Relaxed structures: InGaS2

Sheets with different numbers of (0001) layers were taken from layered InGaS2, stacked as in the bulk. Indices refer to the conventional cell of the ordered crystal (R3m). Each sheet stands free in vacuum, and its atoms and in-plane lattice relaxed.

InGaS2 (R3m), relaxed in r2SCAN+rVV10 (VASP):
{"group": "R3m", "cell": {"a": 3.713, "c": 23.854}, "sites": [["Ga", "3a", 0, 0, 0.1136], ["In", "3a", 0, 0, 0.0039], ["S", "3a", 0, 0, 0.6175], ["S", "3a", 0, 0, 0.8227]]}

A sheet of InGaS2 (R3m), 1 layer, relaxed in PBE+D3(BJ) (GPAW):
4
Lattice="3.7253 0 0 -1.8627 3.2262 0 0 0 17.9306" pbc="T T F"
S 0 0 6.482
Ga 0 2.151 7.536
In 0 2.151 10.158
S 0 0 11.432

A sheet of InGaS2 (R3m), 2 layers, relaxed in PBE+D3(BJ) (GPAW):
8
Lattice="3.7272 0 0 -1.8636 3.2278 0 0 0 25.8069" pbc="T T F"
S 0 0 6.472
Ga 0 2.152 7.524
In 0 2.152 10.146
S 0 0 11.414
S 0 2.152 14.377
Ga 1.864 1.076 15.424
In 1.864 1.076 18.045
S 0 2.152 19.318

A sheet of InGaS2 (R3m), 4 layers, relaxed in PBE+D3(BJ) (GPAW):
16
Lattice="3.7289 0 0 -1.8644 3.2293 0 0 0 41.5595" pbc="T T F"
S 0 0 6.486
Ga 0 2.153 7.537
In 0 2.153 10.159
S 0 0 11.425
S 0 2.153 14.375
Ga 1.864 1.076 15.42
In 1.864 1.076 18.039
S 0 2.153 19.305
S 1.864 1.076 22.241
Ga 0 0 23.285
In 0 0 25.904
S 1.864 1.076 27.17
S 0 0 30.116
Ga 0 2.153 31.162
In 0 2.153 33.783
S 0 0 35.055

A sheet of InGaS2 (R3m), 4 layers, relaxed in r2SCAN+rVV10 (VASP):
16
Lattice="3.7163 0 0 -1.8582 3.2184 0 0 0 41.5595" pbc="T T F"
S 0 0 6.479
Ga 0 2.146 7.498
In 0 2.146 10.116
S 0 0 11.373
S 0 2.146 14.407
Ga 1.858 1.073 15.422
In 1.858 1.073 18.035
S 0 2.146 19.291
S 1.858 1.073 22.275
Ga 0 0 23.287
In 0 0 25.903
S 1.858 1.073 27.159
S 0 0 30.169
Ga 0 2.146 31.183
In 0 2.146 33.803
S 0 0 35.063
